Crystal record: SrNi2AuGa (P4/nmm)

The starting structure is that of SrAu3Ge (P4/nmm), with the Au on one of its sites replaced by Ni, and Ge replaced by Ga.

Method
VASP relaxed the atoms and the lattice in PBE, with PBE PAW potentials (Ni_pv, Ga_d, Sr_sv, Au), a 520 eV cutoff, Gaussian smearing of 0.1 eV and 5×5×5 k-points along the computed cell's own vectors. The spins are collinear and spin–orbit coupling is left out, so no moment has an orbital part. An atom's moment is the part within a sphere round it, so the atoms' moments needn't add up to the cell's.

Computing times, on virtual CPUs of a shared Intel Xeon server
Method | k-points | Work | Runs | Total CPU time
PBE (VASP) | 5×5×5 | 1 cell of 10 atoms, relaxed | 6 | 4.2 h
A total includes any relaxation, mostly from another method's geometry, and further runs for band edges, spin states, other properties or references, whose cells and meshes can differ.

A machine-learned potential finds that the relaxed structure, once disturbed, distorts and gains about 56 meV per atom or more. The PBE formation energy is against the pure elements, each relaxed by the same method, and has no fitted corrections. In a test on known compounds, such values lay typically 0.05 eV per atom from measured enthalpies, and over 0.18 in one case of ten. It doesn't show whether the crystal is stable against other compounds.

Structure
The crystal is tetragonal (P4/nmm). Its 10-atom cell in JSON:
{"lattice_angstrom": [[5.8468, 0.0, 0.0], [0.0, 5.8468, 0.0], [0.0, 0.0, 5.5016]], "species": ["Ni", "Ni", "Ni", "Ni", "Ga", "Ga", "Sr", "Sr", "Au", "Au"], "fractional": [[0.25, 0.25, 0.5], [0.25, 0.75, 0.5], [0.75, 0.25, 0.5], [0.75, 0.75, 0.5], [0.5, 0.0, 0.7309], [0.0, 0.5, 0.2691], [0.5, 0.5, 0.0], [0.0, 0.0, 0.0], [0.5, 0.0, 0.2046], [0.0, 0.5, 0.7954]]}

Spin moments in μB, in the same order of atoms:
PBE: 0.00 0.00 0.00 0.00 0.00 0.00 0.00 0.00 0.00 0.00

Results
Property | Method and value
Net spin moment of the 10-atom cell | PBE gives 0.00 μB
Formation energy | PBE gives −0.265 eV/atom
Volume | PBE gives 18.81 Å³ per atom

In PBE the state given has no atom with a moment of 0.1 μB or more, and no gap or one of under 0.1 eV. Its spins started with sizes of 1.5 μB on Ni. The crystal was first relaxed from a start with parallel spins, and two other patterns of signs were then tried at that geometry. Both ended with much the same moments as the first. An order that wasn't tried may lie lower. The relaxation kept the symmetry of the atoms and their starting spins. Any distortions of under 0.02 Å were then averaged out.